Relaxed structures: Cd2AsP3

One point defect at a time was put into Cd2AsP3: As vacancy; P interstitial; H interstitial. The perfect cell has 24 atoms. Its lattice was held, and the atoms relaxed.

A neutral As vacancy in Cd2AsP3 (C2), 24-atom cell, relaxed in PBEsol:
23
Lattice="0.0191 -7.5905 -4.4861 -0.0191 -7.5905 4.4861 -7.8447 0 -4.454" pbc="T T T"
P -5.88 -6.992 -7.326
P -7.245 -5.724 -6.157
Cd -3.97 -7.544 -5.657
As -5.876 -4.198 -5.023
Cd -7.783 -7.544 -4.389
P -3.286 -9.469 -4.033
P -4.508 -5.724 -3.889
Cd -7.625 -3.715 -3.053
As -1.954 -7.996 -2.796
P -5.872 -6.992 -2.719
Cd -4.147 -11.305 -2.506
Cd -3.507 -4.078 -2.209
P -0.622 -9.469 -1.559
P -6.793 -5.586 -1.249
Cd -3.984 -7.7 -1.056
P -2.079 -10.856 -0.666
P -1.848 -3.266 -0.439
Cd -7.807 -7.7 -0.017
P -4.998 -5.586 0.175
P -3.4 -9.579 0.569
Cd -0.421 -11.669 1.104
As -1.973 -8.101 1.69
P -0.547 -9.579 2.812

A neutral P interstitial in Cd2AsP3 (C2), 24-atom cell, relaxed in PBEsol:
25
Lattice="0.0191 -7.5905 -4.4861 -0.0191 -7.5905 4.4861 -7.8447 0 -4.454" pbc="T T T"
P -5.884 -6.955 -7.276
P -7.265 -5.674 -6.14
Cd -3.962 -7.516 -5.657
As -5.807 -11.77 -5.181
As -5.909 -4.19 -4.971
Cd -7.762 -7.629 -4.528
P -3.363 -9.411 -4.052
P -4.564 -5.75 -3.887
Cd -7.482 -11.095 -3.218
As -2.008 -7.95 -2.816
P -5.943 -7.055 -2.8
Cd -4.103 -11.25 -2.403
Cd -3.462 -4.047 -2.364
P -0.658 -9.484 -1.689
P -7.31 -5.697 -1.694
Cd -4.085 -7.59 -1.105
P -2.279 -10.625 -0.771
P -1.952 -3.152 -0.546
Cd -7.79 -7.557 0.05
P -1.612 -12.357 0.27
P -3.476 -9.392 0.594
P -4.536 -5.664 0.568
Cd -0.17 -3.849 1.157
As -1.972 -7.943 1.631
P -0.609 -9.401 2.859

A neutral H interstitial in Cd2AsP3 (C2), 24-atom cell, relaxed in PBEsol:
25
Lattice="0.0191 -7.5905 -4.4861 -0.0191 -7.5905 4.4861 -7.8447 0 -4.454" pbc="T T T"
P -5.896 -7.093 -7.267
P -7.274 -5.768 -6.178
Cd -4.04 -7.719 -5.605
As -5.848 -11.914 -5.121
As -5.882 -4.306 -4.989
Cd -7.773 -7.675 -4.496
Cd -7.762 -0.087 -4.456
P -3.324 -9.577 -3.999
P -4.497 -5.822 -3.893
Cd -7.437 -11.188 -3.168
As -1.971 -8.091 -2.803
P -5.909 -7.115 -2.799
Cd -4.021 -11.457 -2.373
Cd -3.753 -3.991 -2.275
P -0.555 -9.581 -1.668
P -7.302 -5.801 -1.708
Cd -4.065 -7.746 -1.116
P -2.165 -10.737 -0.756
P -1.955 -3.307 -0.587
H -1.436 -11.689 0.08
P -3.406 -9.555 0.598
P -4.539 -5.825 0.569
Cd -0.138 -3.94 1.121
As -1.999 -8.036 1.655
P -0.64 -9.508 2.84
